Relaxed structures: Au4Ag4Ge

In Au4Ag4Ge, every Ag atom was replaced by Li, Cu, Zn or Pd. Each began in the structure of Au4Ag4Ge, and the atoms and the lattice relaxed within its symmetry.

Au4Ag4Ge (I4/mmm), relaxed in r2SCAN+SOC (our DFT code):
{"group": "I4/mmm", "cell": {"a": 8.857, "c": 3.975}, "sites": [["Ag", "8i", 0, 0.3353, 0], ["Au", "8h", 0.1662, 0.1662, 0.5], ["Ge", "2a", 0, 0, 0]]}

Au4Ag4Ge (I4/mmm), relaxed in OFR2 (VASP):
{"group": "I4/mmm", "cell": {"a": 8.792, "c": 3.96}, "sites": [["Ag", "8i", 0, 0.3356, 0], ["Au", "8h", 0.1663, 0.1663, 0.5], ["Ge", "2a", 0, 0, 0]]}

Au4Ag4Ge (I4/mmm), relaxed in HSE12s (our DFT code):
{"group": "I4/mmm", "cell": {"a": 8.899, "c": 4.014}, "sites": [["Ag", "8i", 0, 0.334, 0], ["Au", "8h", 0.1659, 0.1659, 0.5], ["Ge", "2a", 0, 0, 0]]}

Au4Ag4Ge (I4/mmm), relaxed in LDA (SIESTA):
{"group": "I4/mmm", "cell": {"a": 8.766, "c": 3.878}, "sites": [["Ag", "8i", 0, 0.3362, 0], ["Au", "8h", 0.1664, 0.1664, 0.5], ["Ge", "2a", 0, 0, 0]]}

Au4Li4Ge (I4/mmm), relaxed in PBEsol (our DFT code):
{"group": "I4/mmm", "cell": {"a": 8.63, "c": 3.834}, "sites": [["Au", "8h", 0.1687, 0.1687, 0.5], ["Ge", "2a", 0, 0, 0], ["Li", "8i", 0, 0.3119, 0]]}

Au4Li4Ge (I4/mmm), relaxed in r2SCAN+SOC (our DFT code):
{"group": "I4/mmm", "cell": {"a": 8.663, "c": 3.858}, "sites": [["Au", "8h", 0.1691, 0.1691, 0.5], ["Ge", "2a", 0, 0, 0], ["Li", "8i", 0, 0.3095, 0]]}

Au4Li4Ge (I4/mmm), relaxed in HSE06 (our DFT code):
{"group": "I4/mmm", "cell": {"a": 8.742, "c": 3.859}, "sites": [["Au", "8h", 0.1687, 0.1687, 0.5], ["Ge", "2a", 0, 0, 0], ["Li", "8i", 0, 0.31, 0]]}

Au4Li4Ge (I4/mmm), relaxed in HSE12s (our DFT code):
{"group": "I4/mmm", "cell": {"a": 8.763, "c": 3.859}, "sites": [["Au", "8h", 0.1686, 0.1686, 0.5], ["Ge", "2a", 0, 0, 0], ["Li", "8i", 0, 0.3095, 0]]}

Au4Li4Ge (I4/mmm), relaxed in LDA (SIESTA):
{"group": "I4/mmm", "cell": {"a": 8.571, "c": 3.79}, "sites": [["Au", "8h", 0.1688, 0.1688, 0.5], ["Ge", "2a", 0, 0, 0], ["Li", "8i", 0, 0.3128, 0]]}

Au4Cu4Ge (I4/mmm), relaxed in PBEsol (our DFT code):
{"group": "I4/mmm", "cell": {"a": 8.358, "c": 3.773}, "sites": [["Au", "8h", 0.168, 0.168, 0.5], ["Cu", "8i", 0, 0.3497, 0], ["Ge", "2a", 0, 0, 0]]}

Au4Cu4Ge (I4/mmm), relaxed in r2SCAN+SOC (our DFT code):
{"group": "I4/mmm", "cell": {"a": 8.419, "c": 3.778}, "sites": [["Au", "8h", 0.168, 0.168, 0.5], ["Cu", "8i", 0, 0.3504, 0], ["Ge", "2a", 0, 0, 0]]}

Au4Cu4Ge (I4/mmm), relaxed in HSE06 (our DFT code):
{"group": "I4/mmm", "cell": {"a": 8.455, "c": 3.831}, "sites": [["Au", "8h", 0.168, 0.168, 0.5], ["Cu", "8i", 0, 0.3474, 0], ["Ge", "2a", 0, 0, 0]]}

Au4Cu4Ge (I4/mmm), relaxed in HSE12s (our DFT code):
{"group": "I4/mmm", "cell": {"a": 8.463, "c": 3.845}, "sites": [["Au", "8h", 0.168, 0.168, 0.5], ["Cu", "8i", 0, 0.3461, 0], ["Ge", "2a", 0, 0, 0]]}

Au4Cu4Ge (I4/mmm), relaxed in LDA (SIESTA):
{"group": "I4/mmm", "cell": {"a": 8.362, "c": 3.693}, "sites": [["Au", "8h", 0.168, 0.168, 0.5], ["Cu", "8i", 0, 0.3512, 0], ["Ge", "2a", 0, 0, 0]]}

Au4Zn4Ge (I4/mmm), unstable to distortion according to a learned potential, relaxed in PBEsol (our DFT code):
{"group": "I4/mmm", "cell": {"a": 8.527, "c": 3.913}, "sites": [["Au", "8h", 0.1684, 0.1684, 0.5], ["Ge", "2a", 0, 0, 0], ["Zn", "8i", 0, 0.3402, 0]]}

Au4Zn4Ge (I4/mmm), unstable to distortion according to a learned potential, relaxed in r2SCAN+SOC (our DFT code):
{"group": "I4/mmm", "cell": {"a": 8.56, "c": 3.937}, "sites": [["Au", "8h", 0.1688, 0.1688, 0.5], ["Ge", "2a", 0, 0, 0], ["Zn", "8i", 0, 0.3401, 0]]}

Au4Zn4Ge (I4/mmm), unstable to distortion according to a learned potential, relaxed in HSE06 (our DFT code):
{"group": "I4/mmm", "cell": {"a": 8.624, "c": 3.978}, "sites": [["Au", "8h", 0.1686, 0.1686, 0.5], ["Ge", "2a", 0, 0, 0], ["Zn", "8i", 0, 0.3368, 0]]}

Au4Zn4Ge (I4/mmm), unstable to distortion according to a learned potential, relaxed in HSE12s (our DFT code):
{"group": "I4/mmm", "cell": {"a": 8.634, "c": 3.987}, "sites": [["Au", "8h", 0.1687, 0.1687, 0.5], ["Ge", "2a", 0, 0, 0], ["Zn", "8i", 0, 0.3356, 0]]}

Au4Zn4Ge (I4/mmm), unstable to distortion according to a learned potential, relaxed in LDA (SIESTA):
{"group": "I4/mmm", "cell": {"a": 8.468, "c": 3.839}, "sites": [["Au", "8h", 0.1684, 0.1684, 0.5], ["Ge", "2a", 0, 0, 0], ["Zn", "8i", 0, 0.3437, 0]]}

Au4Pd4Ge (I4/mmm), relaxed in PBEsol (our DFT code):
{"group": "I4/mmm", "cell": {"a": 8.245, "c": 4.176}, "sites": [["Au", "8h", 0.168, 0.168, 0.5], ["Ge", "2a", 0, 0, 0], ["Pd", "8i", 0, 0.3264, 0]]}

Au4Pd4Ge (I4/mmm), relaxed in r2SCAN+SOC (our DFT code):
{"group": "I4/mmm", "cell": {"a": 8.269, "c": 4.25}, "sites": [["Au", "8h", 0.1683, 0.1683, 0.5], ["Ge", "2a", 0, 0, 0], ["Pd", "8i", 0, 0.3232, 0]]}

Au4Pd4Ge (I4/mmm), relaxed in OFR2 (VASP):
{"group": "I4/mmm", "cell": {"a": 8.245, "c": 4.209}, "sites": [["Au", "8h", 0.1683, 0.1683, 0.5], ["Ge", "2a", 0, 0, 0], ["Pd", "8i", 0, 0.3253, 0]]}

Au4Pd4Ge (I4/mmm), relaxed in HSE06 (our DFT code):
{"group": "I4/mmm", "cell": {"a": 8.24, "c": 4.321}, "sites": [["Au", "8h", 0.1685, 0.1685, 0.5], ["Ge", "2a", 0, 0, 0], ["Pd", "8i", 0, 0.3176, 0]]}

Au4Pd4Ge (I4/mmm), relaxed in HSE12s (our DFT code):
{"group": "I4/mmm", "cell": {"a": 8.223, "c": 4.35}, "sites": [["Au", "8h", 0.1687, 0.1687, 0.5], ["Ge", "2a", 0, 0, 0], ["Pd", "8i", 0, 0.3147, 0]]}

Au4Pd4Ge (I4/mmm), relaxed in LDA (SIESTA):
{"group": "I4/mmm", "cell": {"a": 8.214, "c": 4.123}, "sites": [["Au", "8h", 0.1684, 0.1684, 0.5], ["Ge", "2a", 0, 0, 0], ["Pd", "8i", 0, 0.3305, 0]]}

Au4Zn4Ge (I4/mmm), held on the lattice of Au4Ag4Ge, relaxed in r2SCAN (our DFT code):
{"group": "I4/mmm", "cell": {"a": 8.885, "c": 3.976}, "sites": [["Au", "8h", 0.1688, 0.1688, 0.5], ["Ge", "2a", 0, 0, 0], ["Zn", "8i", 0, 0.339, 0]]}

Au4Zn4Ge (I4/mmm), held on the lattice of Au4Ag4Ge, relaxed in PBEsol (our DFT code):
{"group": "I4/mmm", "cell": {"a": 8.751, "c": 3.967}, "sites": [["Au", "8h", 0.1686, 0.1686, 0.5], ["Ge", "2a", 0, 0, 0], ["Zn", "8i", 0, 0.3384, 0]]}

Au4Zn4Ge (I4/mmm), held on the lattice of Au4Ag4Ge, relaxed in r2SCAN+SOC (our DFT code):
{"group": "I4/mmm", "cell": {"a": 8.857, "c": 3.975}, "sites": [["Au", "8h", 0.169, 0.169, 0.5], ["Ge", "2a", 0, 0, 0], ["Zn", "8i", 0, 0.3381, 0]]}

Au4Zn4Ge (I4/mmm), held on the lattice of Au4Ag4Ge, relaxed in HSE06 (our DFT code):
{"group": "I4/mmm", "cell": {"a": 8.881, "c": 4.015}, "sites": [["Au", "8h", 0.1687, 0.1687, 0.5], ["Ge", "2a", 0, 0, 0], ["Zn", "8i", 0, 0.3345, 0]]}

Au4Zn4Ge (I4/mmm), held on the lattice of Au4Ag4Ge, relaxed in HSE12s (our DFT code):
{"group": "I4/mmm", "cell": {"a": 8.898, "c": 4.014}, "sites": [["Au", "8h", 0.1687, 0.1687, 0.5], ["Ge", "2a", 0, 0, 0], ["Zn", "8i", 0, 0.3331, 0]]}

Au4Zn4Ge (I4/mmm), held on the lattice of Au4Ag4Ge, relaxed in LDA (SIESTA):
{"group": "I4/mmm", "cell": {"a": 8.761, "c": 3.884}, "sites": [["Au", "8h", 0.1684, 0.1684, 0.5], ["Ge", "2a", 0, 0, 0], ["Zn", "8i", 0, 0.3419, 0]]}
